Relaxed structures: BaSrZr2O6

In BaSrZr2O6, every Sr atom was replaced by Ca, Sn or Pb. Each began in the structure of BaSrZr2O6, and the atoms and the lattice relaxed within its symmetry.

BaCaZr2O6 (I-42m), unstable to distortion according to a learned potential, relaxed in PBEsol:
{"group": "I-42m", "cell": {"a": 5.731, "c": 8.351}, "sites": [["Ba", "2b", 0, 0, 0.5], ["Ca", "2a", 0, 0, 0], ["O", "4c", 0, 0.5, 0], ["O", "8i", 0.1894, 0.1894, 0.7726], ["Zr", "4d", 0, 0.5, 0.25]]}

BaSnZr2O6 (I-42m), unstable to distortion according to a learned potential, relaxed in r2SCAN:
{"group": "I-42m", "cell": {"a": 5.843, "c": 8.407}, "sites": [["Ba", "2b", 0, 0, 0.5], ["O", "4c", 0, 0.5, 0], ["O", "8i", 0.2023, 0.2023, 0.7629], ["Sn", "2a", 0, 0, 0], ["Zr", "4d", 0, 0.5, 0.25]]}

BaSnZr2O6 (I-42m), unstable to distortion according to a learned potential, relaxed in PBEsol:
{"group": "I-42m", "cell": {"a": 5.804, "c": 8.372}, "sites": [["Ba", "2b", 0, 0, 0.5], ["O", "4c", 0, 0.5, 0], ["O", "8i", 0.1998, 0.1998, 0.7625], ["Sn", "2a", 0, 0, 0], ["Zr", "4d", 0, 0.5, 0.25]]}

BaCaZr2O6 (I-42m), held on the lattice of BaSrZr2O6, relaxed in r2SCAN:
{"group": "I-42m", "cell": {"a": 5.85, "c": 8.408}, "sites": [["Ba", "2b", 0, 0, 0.5], ["Ca", "2a", 0, 0, 0], ["O", "4c", 0, 0.5, 0], ["O", "8i", 0.195, 0.195, 0.7707], ["Zr", "4d", 0, 0.5, 0.25]]}

BaCaZr2O6 (I-42m), held on the lattice of BaSrZr2O6, relaxed in PBEsol:
{"group": "I-42m", "cell": {"a": 5.809, "c": 8.372}, "sites": [["Ba", "2b", 0, 0, 0.5], ["Ca", "2a", 0, 0, 0], ["O", "4c", 0, 0.5, 0], ["O", "8i", 0.1928, 0.1928, 0.7711], ["Zr", "4d", 0, 0.5, 0.25]]}
